Orthorhombic Ru3Zn from first principles

Ru3Zn was built from Rh3Zn (Pmmm) by replacing Rh by Ru.

How was it computed?
The geometry is from r2SCAN (500 eV cutoff) under symmetry constraints. Values from the hybrid HSE06 follow a separate relaxation.

Computing times, on virtual CPUs of a shared Intel Xeon server
Method | k-points | One run
r2SCAN | 15×11×8 | 2 min on 1 CPU
r2SCAN+SOC | 15×11×8 | 2.1 min on 2 CPUs
HSE06 | 12×9×7 | 55 s on 4 CPUs
HISS | 12×9×7 | 59 s on 4 CPUs
PBEsol+DMFT (w2dynamics) | 18×12×10 | not given
One run is the wall time to compute the 4-atom cell from scratch, at fixed geometry with those k-points, plus any analysis of its bands, orbitals and charges, which differs between methods. DMFT's k-points and times are for primitive cells, which can have fewer atoms, and one run covers its bands and all the iterations of its loop.

The plasma energy is the unscreened one, from the bands' slopes on the Fermi surface, which was sampled on a fine grid of its own, and not on the k-mesh. It is not the plasmon's energy, which is shifted by transitions between bands. Among metals that have been measured, Drude fits to optical data mostly come within 10% of such values for simple and noble metals. They are up to about 40% lower for transition metals and their compounds, and lower still for strongly correlated ones. The mean over directions is a root mean square. The product ρλ of resistivity and mean free path follows from the Fermi surface alone, which was sampled on a fine grid of its own, and not on the k-mesh. It assumes one mean free path λ for all electrons, and gives neither ρ nor λ by itself. The smaller it is, the less resistivity a thin film's or wire's surfaces add. As a guide to real films it is rough: among metals that have been measured, fits to resistivity against thickness match it for some, and are larger for most, at times tenfold. The mean over directions is a harmonic one. HSE06 tends to make a metal's bands too wide and its moments too large, so a GGA is often nearer to measurement.

Where are the atoms?
data_Ru3Zn
_symmetry_space_group_name_H-M 'Pmmm'
_symmetry_Int_Tables_number 47
_cell_length_a 2.72
_cell_length_b 3.828
_cell_length_c 5.179
_cell_angle_alpha 90
_cell_angle_beta 90
_cell_angle_gamma 90
loop_
_atom_site_label
_atom_site_fract_x
_atom_site_fract_y
_atom_site_fract_z
Zn1 0 0 0.5
Ru1 0 0 0
Ru2 0.5 0.5 0.2557

What does the calculation predict?
Property | r2SCAN | HSE06
Formation energy (eV/atom) | 0.108 | 0.140
Volume per atom (Å³) | 13.48 | 13.34
Drude plasma energy (mean over directions), in eV | 6.28 | n/a
Resistivity times mean free path, ρλ (mean over directions), in 10⁻¹⁶ Ω m² | 6.50 | n/a

It has no band gap in r2SCAN, and the states at the Fermi level are mainly Ru d. It has none in HSE06 or HISS either. Dynamical mean-field theory (PBEsol+DMFT in w2dynamics; U = 4.7 eV and J = 0.62 eV on Ru d) describes the paramagnet at 600 K. Such results depend on U and J. The paramagnet is a Fermi liquid. It has a mass enhancement of 1.3 and no large unscreened d moment.

What is known of its stability?
At 0 K, HSE06 finds no imaginary vibration at the zone centre, though the machine-learned potential SevenNet-0 finds it unstable, with imaginary vibration in a supercell of 64 atoms (down to 76i cm⁻¹). In r2SCAN it is unstable against its elements.